Crystal record: Y4InN5 (R-3m)

This crystal was derived from Sc4InN5 (R-3m; itself made from ScN by substitution) by replacing Sc by Y.

Method
VASP relaxed the cell in PBEsol, with PBE PAW potentials (N, Y_sv, In_d), a 520 eV cutoff, Gaussian smearing of 0.02 eV. A copy was also relaxed with the machine-learned potential PET-OMat-S.

Computing times, on virtual CPUs of a shared server
Method | k-points | One run
PBEsol (VASP) | 9×9×9 | 3.9 min on 4 CPUs
PET-OMat-S | n/a | under 1 s on 1 CPU
One run is the wall time to compute the 10-atom cell from scratch, at fixed geometry with those k-points, plus any analysis of its bands, orbitals and charges, which differs between methods.

Structure
data_Y4InN5
_symmetry_space_group_name_H-M 'R-3m'
_symmetry_Int_Tables_number 166
_cell_length_a 3.424
_cell_length_b 3.424
_cell_length_c 41.163
_cell_angle_alpha 90
_cell_angle_beta 90
_cell_angle_gamma 120
loop_
_atom_site_label
_atom_site_fract_x
_atom_site_fract_y
_atom_site_fract_z
N1 0 0 0
N2 0 0 0.4015
N3 0 0 0.1987
Y1 0 0 0.2992
Y2 0 0 0.1025
In1 0 0 0.5

Y has 6 N at 2.38 to 2.43 Å; In has 6 N at 2.38 Å.

Properties
Property | Method and value
Band gap (eV) | PBEsol gives 0.64
Formation energy (eV/atom) | PBEsol gives −1.487, PET-OMat-S gives −1.386
Volume per atom (Å³) | PBEsol gives 13.93, PET-OMat-S gives 14.37
Bulk modulus (GPa) | PET-OMat-S gives 154
Harmonic-mean electron mass (m_e) | PBEsol gives 0.305
Harmonic-mean hole mass (m_e) | PBEsol gives 0.45

In PBEsol the gap is indirect; the valence edge is mainly N p; the conduction edge is mainly Y d.

Stability
At 0 K, PET-OMat-S finds no imaginary vibration in a supercell of 40 atoms.